Monoclinic MgPb4S4Se from first principles

The starting structure is that of PbS (Fm-3m), with 1/5 of the Pb replaced by Mg and 1/5 of the S replaced by Se in one ordered arrangement.

How was it computed?
We optimised the atoms and lattice with plane-wave HSE06 in our DFT code, keeping the symmetry. For comparison we relaxed it with r2SCAN (our DFT code) and the machine-learned potential MACE-MPA-0.

Computing times, on virtual CPUs of a shared AMD EPYC server
Method | k-points | One run
HSE06 (our DFT code) | 6×6×6 | 66 s on 8 CPUs
r2SCAN (our DFT code) | 6×6×6 | 2.3 min on 1 CPU
r2SCAN-L (VASP) | 6×6×6 | not given
DD-RSH-CAM (our DFT code) | 3×3×3 | 90 s on 1 CPU
MACE-MPA-0 | n/a | under 1 s on 1 CPU
One run is the wall time to compute the 10-atom cell from scratch, at fixed geometry with those k-points, plus any analysis of its bands, orbitals and charges, which differs between methods. One run of DD-RSH-CAM (our DFT code) leaves out the run for its permittivity.

Spin-orbit coupling is left out of the properties listed below, though the crystal holds Pb. The formation energy's elemental references include the S8 molecule.

Where are the atoms?
The crystal is monoclinic (C2/m). Its primitive cell in extended XYZ format, in Å:
10
Lattice="0 -4.1418 0 -6.8888 2.0709 0.0438 -1.8227 2.0709 -8.9474" pbc="T T T"
Mg -4.356 2.071 -4.452
S -2.747 0 -5.319
S -5.964 0 -3.584
S -5.575 2.071 -6.755
S -3.137 -2.071 -2.148
Se 0 0 0
Pb -1.251 0 -2.78
Pb -7.461 0 -6.123
Pb -4.917 0 -1.048
Pb -3.795 0 -7.856

What does the calculation predict?
Property | Method and value
Band gap (eV) | HSE06 gives 1.12, r2SCAN gives 0.92
Formation energy (eV/atom) | HSE06 gives −0.740, r2SCAN gives −0.848, MACE-MPA-0 gives −0.682
Volume per atom (Å³) | HSE06 gives 25.56, r2SCAN gives 25.59, MACE-MPA-0 gives 26.16
Bulk modulus (GPa) | MACE-MPA-0 gives 38

In HSE06 the gap is indirect. PBEsol in our DFT code disagrees on the band gap, giving 0.45 eV. Local-orbital LDA in the program SIESTA disagrees on the band gap, giving 0.58 eV.

What is known of its stability?
At 0 K, MACE-MPA-0 finds no imaginary vibration in a supercell of 80 atoms.